Relaxed structures: Eu2H3Br

Films of Eu2H3Br with (11-20) faces were cut to different thicknesses. Each has the bulk's composition, and bare surfaces. The in-plane lattice was held at the bulk's, and all atoms relaxed.

The (11-20) surface of Eu2H3Br (P-3m1), 4.0 Å film, spin-polarized, relaxed in PBEsol (VASP):
12
Lattice="6.8809 0 0 0 6.8655 0 0 0 14.9814" pbc="T T F"
H 0.927 0.989 6.28
H 5.954 5.877 6.28
Br 3.44 3.433 6.405
H 0 3.433 6.711
Eu 5.548 1.256 6.765
Eu 1.333 5.61 6.765
Eu 1.333 2.177 8.216
Eu 5.548 4.689 8.216
H 0 0 8.27
Br 3.44 0 8.576
H 5.954 2.444 8.701
H 0.927 4.422 8.701

The (11-20) surface of Eu2H3Br (P-3m1), 5.9 Å film, spin-polarized, relaxed in PBEsol (VASP):
18
Lattice="6.8809 0 0 0 6.8655 0 0 0 16.9628" pbc="T T F"
H 0.988 1.001 6.402
Br 3.44 3.433 6.416
H 5.893 5.865 6.402
Eu 5.612 1.28 6.598
Eu 1.269 5.586 6.598
H 0 3.433 6.81
H 0 0 8.481
Br 3.44 0 8.481
Eu 1.379 2.284 8.481
H 5.849 2.3 8.481
H 1.032 4.565 8.481
Eu 5.502 4.582 8.481
H 0 3.433 10.153
Eu 5.612 1.28 10.365
Eu 1.269 5.586 10.365
Br 3.44 3.433 10.547
H 0.988 1.001 10.561
H 5.893 5.865 10.561

The (11-20) surface of Eu2H3Br (P-3m1), 7.9 Å film, spin-polarized, relaxed in PBEsol (VASP):
24
Lattice="6.8809 0 0 0 6.8655 0 0 0 18.9441" pbc="T T F"
H 0.978 1.003 6.349
H 5.903 5.863 6.349
Br 3.44 3.433 6.377
Eu 5.604 1.268 6.651
Eu 1.277 5.597 6.651
H 0 3.433 6.775
H 0 0 8.359
Eu 1.363 2.269 8.364
Eu 5.518 4.596 8.364
Br 3.44 0 8.465
H 5.883 2.297 8.606
H 0.998 4.569 8.606
H 0.998 1.136 10.338
H 5.883 5.729 10.338
Br 3.44 3.433 10.48
Eu 5.518 1.163 10.58
H 0 3.433 10.585
Eu 1.363 5.702 10.58
H 0 0 12.169
Eu 1.277 2.165 12.293
Eu 5.604 4.701 12.293
Br 3.44 0 12.568
H 5.903 2.43 12.595
H 0.978 4.435 12.595
